Relaxed structures: NbMnCoGa

The outermost plane of Co on both faces of a (110) film of NbMnCoGa was replaced by Fe, Ni or Rh. The film has 20 atoms in its cell. They relaxed, at the in-plane lattice that an earlier step gave it.

A (110) film of NbMnCoGa, about 10 Å thick, spin-polarized, relaxed in PBEsol:
20
Lattice="5.873 0 0 0 4.1528 0 0 0 21.3057" pbc="T T F"
Mn 4.413 0 6.384
Ga 0.019 2.076 6.399
Nb 2.822 2.076 6.482
Co 1.473 0 6.67
Mn 1.512 2.076 8.536
Co 4.395 2.076 8.545
Nb 0.001 0 8.582
Ga 2.968 0 8.596
Co 1.46 0 10.653
Mn 4.419 0 10.653
Ga 0.006 2.076 10.653
Nb 2.957 2.076 10.653
Nb 0.001 0 12.724
Ga 2.968 0 12.71
Mn 1.512 2.076 12.77
Co 4.395 2.076 12.761
Co 1.473 0 14.635
Nb 2.822 2.076 14.824
Mn 4.413 0 14.921
Ga 0.019 2.076 14.906

A (110) film of NbMnCoGa, about 10 Å thick, with Fe for the outermost Co, spin-polarized, relaxed in PBEsol:
20
Lattice="5.873 0 0 0 4.1528 0 0 0 21.5267" pbc="T T F"
Mn 4.406 0 6.541
Ga 0.011 2.076 6.479
Nb 2.827 2.076 6.578
Fe 1.45 0 6.761
Mn 1.512 2.076 8.641
Nb 0.012 0 8.693
Ga 2.968 0 8.707
Co 4.4 2.076 8.655
Co 1.474 0 10.763
Mn 4.421 0 10.763
Ga 0.012 2.076 10.763
Nb 2.968 2.076 10.763
Nb 0.012 0 12.833
Ga 2.968 0 12.819
Mn 1.512 2.076 12.885
Co 4.4 2.076 12.872
Fe 1.45 0 14.766
Nb 2.827 2.076 14.949
Mn 4.406 0 14.986
Ga 0.011 2.076 15.048

A (110) film of NbMnCoGa, about 10 Å thick, with Ni for the outermost Co, spin-polarized, relaxed in PBEsol:
20
Lattice="5.873 0 0 0 4.1528 0 0 0 21.5267" pbc="T T F"
Mn 4.432 0 6.504
Ga 0.011 2.076 6.536
Nb 2.885 2.076 6.612
Ni 1.466 0 6.732
Mn 1.505 2.076 8.641
Ga 2.951 0 8.695
Nb 5.859 0 8.698
Co 4.384 2.076 8.664
Co 1.452 0 10.763
Mn 4.412 0 10.763
Ga 0.003 2.076 10.763
Nb 2.942 2.076 10.763
Ga 2.951 0 12.832
Nb 5.859 0 12.829
Mn 1.505 2.076 12.886
Co 4.384 2.076 12.863
Ni 1.466 0 14.795
Nb 2.885 2.076 14.915
Mn 4.432 0 15.023
Ga 0.011 2.076 14.991

A (110) film of NbMnCoGa, about 10 Å thick, with Rh for the outermost Co, spin-polarized, relaxed in PBEsol:
20
Lattice="5.873 0 0 0 4.1528 0 0 0 21.5267" pbc="T T F"
Ga 5.847 2.076 6.377
Nb 2.945 2.076 6.539
Rh 1.429 0 6.631
Mn 4.477 0 6.61
Mn 1.497 2.076 8.627
Ga 2.954 0 8.699
Nb 5.855 0 8.725
Co 4.38 2.076 8.652
Co 1.463 0 10.763
Mn 4.385 0 10.763
Nb 2.933 2.076 10.763
Ga 5.864 2.076 10.763
Ga 2.954 0 12.828
Nb 5.855 0 12.802
Mn 1.497 2.076 12.9
Co 4.38 2.076 12.875
Rh 1.429 0 14.895
Mn 4.477 0 14.917
Nb 2.945 2.076 14.987
Ga 5.847 2.076 15.149
